LaYScGaC (Pmm2)

This crystal was derived from Y2ScGaC (P4/mmm) by making a 2 + 2 superlattice of Y and La (100) planes.

How was it computed?
We optimised the atoms and lattice with plane-wave PBEsol in Quantum ESPRESSO, keeping the symmetry. We then ran OFR2 (VASP) on the result. For comparison we relaxed it with the machine-learned potential PET-OMAD-S and r2SCAN (GPAW).

Computing times, on virtual CPUs of a shared Intel Xeon server
Method | k-points | One run
PBEsol (Quantum ESPRESSO) | 8×7×4 | 5.8 min on 16 CPUs
r2SCAN (GPAW) | 8×7×4 | not given
OFR2 (VASP) | 8×7×4 | not given
PET-OMAD-S | n/a | under 1 s on 1 CPU
One run is the wall time to compute the 10-atom cell from scratch, at fixed geometry with those k-points, plus any analysis of its bands, orbitals and charges, which differs between methods.

A machine-learned potential finds that this structure, once disturbed, distorts and gains at least 14 meV per atom. The formation energy's elemental references include diamond-cubic C. OFR2 is an orbital-free form of r2SCAN, made for metals, which takes the density's Laplacian in place of the kinetic energy density. The density of states is a broadened average over interpolated bands, and can be 20% or more from the value at the Fermi level itself.

What does the calculation predict?
Method | Formation energy (eV/atom) | Volume per atom (Å³) | Density of states within 0.4 eV of E_F (states/eV per atom)
PBEsol | −0.442 | 21.97 | 0.55
PET-OMAD-S | −0.438 | 21.94 | n/a
r2SCAN | −0.560 | 22.77 | 0.42
OFR2 | n/a | n/a | 0.48

It has no band gap in PBEsol.

What is known of its stability?
At 0 K, PET-OMAD-S finds it unstable, with imaginary vibration at the zone centre (down to 31i cm⁻¹).

Where are the atoms?
The crystal is orthorhombic (Pmm2). Its primitive cell in POSCAR format:
LaYScGaC
1.0
0 -4.4884 0
-4.8718 0 0
0 0 -10.0454
C Sc Ga La Y
2 2 2 2 2
Direct
0.5 0 0.0218
0.5 0 0.4968
0 0 0.0323
0 0 0.4937
0 0.5 0.7223
0 0.5 0.2546
0.5 0.5 0.9801
0.5 0 0.7482
0.5 0.5 0.4944
0.5 0 0.2558